Relaxed structures: TiCrN2

Films of TiCrN2 with (110) faces were cut to different thicknesses. Each has the bulk's composition, and bare surfaces. Indices refer to the conventional cell of the ordered crystal (P4/mmm). On the cubic axes of the simpler crystal in which Ti and Cr aren't told apart, (110) is of the type {100}. The in-plane lattice was held at the bulk's, and all atoms relaxed.

The (110) surface of TiCrN2 (P4/mmm), 4.2 Å film, spin-polarized, relaxed in PBE (Quantum ESPRESSO):
8
Lattice="4.179 0 0 0 4.2087 0 0 0 15.1052" pbc="T T F"
N 0 0 6.535
N 2.089 2.104 6.468
Cr 2.089 0 6.556
Ti 0 2.104 6.588
Ti 0 0 8.517
Cr 2.089 2.104 8.55
N 2.089 0 8.637
N 0 2.104 8.57
